Relaxed structures: Sr2CaMoO6

In Sr2CaMoO6, every Ca atom was replaced by Fe, Zn or Pb. Each began in the structure of Sr2CaMoO6, and the atoms and the lattice relaxed within its symmetry.

Sr2ZnMoO6 (Fm-3m), unstable to distortion according to a learned potential, relaxed in PBEsol (Quantum ESPRESSO):
{"group": "Fm-3m", "cell": {"a": 7.899}, "sites": [["Mo", "4b", 0, 0, 0.5], ["O", "24e", 0, 0, 0.259], ["Sr", "8c", 0.25, 0.25, 0.25], ["Zn", "4a", 0, 0, 0]]}

Sr2PbMoO6 (Fm-3m), held on the lattice of Sr2CaMoO6, relaxed in PBEsol (Quantum ESPRESSO):
{"group": "Fm-3m", "cell": {"a": 8.208}, "sites": [["Mo", "4b", 0, 0, 0.5], ["O", "24e", 0, 0, 0.271], ["Pb", "4a", 0, 0, 0], ["Sr", "8c", 0.25, 0.25, 0.25]]}
